Computed properties of Hf2Pt3S7Se3 (Cm)

The starting structure is that of PtS2 (P-3m1), with 3/10 of the S replaced by Se and 2/5 of the Pt replaced by Hf in one ordered arrangement.

Method
We optimised the atoms and lattice with plane-wave r2SCAN+D3(BJ) in our DFT code, keeping the symmetry. We then ran the hybrid HSE06+D3(BJ) (our DFT code) on the result. For comparison we relaxed it with rVV10 (our DFT code).

Computing times, on virtual CPUs of a shared Intel Xeon server
Method | k-points | One run
r2SCAN+D3(BJ) (our DFT code) | 7×3×7 | 2 min on 6 CPUs
r2SCAN+D3(BJ) (VASP) | 7×3×7 | not given
rVV10 (our DFT code) | 7×3×7 | 1.8 min on 4 CPUs
r2SCAN+rVV10 (our DFT code) | 7×3×7 | 4 min on 2 CPUs
HSEsol+SOC (our DFT code) | 4×2×4 | 7.9 min on 12 CPUs
HSE06+D3(BJ) (our DFT code) | 4×2×4 | 5.7 min on 2 CPUs
One run is the wall time to compute the 15-atom cell from scratch, at fixed geometry with those k-points, plus any analysis of its bands, orbitals and charges, which differs between methods. Semilocal runs correct the energies, forces and stresses of HSE06+D3(BJ) (our DFT code) for a coarse k-mesh, and a single run's time leaves them out.

Spin-orbit coupling is left out of the properties listed below, though the crystal holds Pt. The formation energy's elemental references include the S8 molecule. The HSE06+D3(BJ) k-mesh is coarse, which can put its gap about 0.05 eV off.

Structure
Monoclinic, Cm (No. 8), with a = 22.521 Å, b = 3.610 Å, c = 8.131 Å, β = 102.9°
S 2a (0.0943, 0, 0.581), 2a (0.9027, 0, 0.387), 2a (0.8814, 0, 0.987), 2a (0.3076, 0, 0.596), 2a (0.2896, 0, 0.197), 2a (0.7201, 0, 0.812), 2a (0.6938, 0, 0.410)
Se 2a (0.5105, 0, 0.238), 2a (0.4836, 0, 0.755), 2a (0.1180, 0, 0.044)
Hf 2a (0.9937, 0, 0.997), 2a (0.6076, 0, 0.800)
Pt 2a (0.3952, 0, 0.190), 2a (0.7984, 0, 0.396), 2a (0.2035, 0, 0.608)

Stability
At 0 K, rVV10 finds no imaginary vibration at the zone centre.

Properties
Property | r2SCAN+D3(BJ) | HSE06+D3(BJ) | rVV10
Band gap (eV) | 0.78 | 1.31 | 0.45
Formation energy (eV/atom) | −0.938 | n/a | −0.809
Volume per atom (Å³) | 21.48 | n/a | 21.95
Bulk modulus (GPa) | n/a | n/a | 39

In r2SCAN+D3(BJ) the gap is indirect; the valence edge is mainly Se p; the conduction edge is mainly S p and Pt d.